Monoclinic Sr3Al2As3P from first principles

This crystal was built from Sr3Al2P4 (C2/c) by replacing 75% of the P by As in an ordered pattern.

How was it computed?
The geometry is from r2SCAN (our DFT code, 500 eV cutoff) under symmetry constraints. Single-point runs followed with the hybrid HSE06 (VASP). Values from PBEsol (our DFT code) follow a separate relaxation.

Computing times, on virtual CPUs of a shared AMD EPYC server
Method | k-points | One run
r2SCAN (our DFT code) | 3×3×3 | 2 min on 1 CPU
PBEsol (our DFT code) | 3×3×3 | 74 s on 1 CPU
HISS (our DFT code) | 2×2×2 | 54 s on 2 CPUs
HSE06 (VASP) | 2×2×2 | not given
One run is the wall time to compute the 18-atom cell from scratch, at fixed geometry with those k-points, plus any analysis of its bands, orbitals and charges, which differs between methods.

The formation energy's elemental references include orthorhombic P.

Where are the atoms?
The crystal is monoclinic (C2). Its primitive cell in extended XYZ format, in Å:
18
Lattice="6.7463 -5.1985 0.0166 6.7463 5.1985 0.0166 -0.1296 0 6.7857" pbc="T T T"
Al 2.645 1.27 6.184
Al 10.727 -1.248 0.536
Al 10.653 1.27 4.028
Al 2.701 -1.248 2.89
As 8.315 -1.831 0.159
As 5.049 1.835 6.608
As 5.113 -1.831 3.267
As 8.25 1.835 3.604
As 11.283 -0.843 2.903
As 2.145 -0.843 0.523
P 2.08 0.828 3.91
P 11.219 0.828 6.302
Sr 6.714 -4.182 1.713
Sr 6.649 4.218 5.106
Sr 8.327 -1.378 3.665
Sr 5.008 1.348 3.151
Sr 4.971 -1.378 6.547
Sr 8.42 1.348 0.275

What does the calculation predict?
Method | Band gap (eV) | Formation energy (eV/atom) | Volume per atom (Å³) | Mean static permittivity
r2SCAN | 1.60 | −1.188 | 26.44 | 15.1
HSE06 | 1.88 | n/a | n/a | n/a
PBEsol | 1.15 | −0.985 | 25.75 | n/a

In r2SCAN the gap is direct; the valence edge is mainly As p and P p.

What is known of its stability?
At 0 K, r2SCAN finds no imaginary vibration at the zone centre. Its r2SCAN energy of mixing from Sr3Al2P4 and Sr3Al2As4 in the C2/c structure is −7 meV/atom.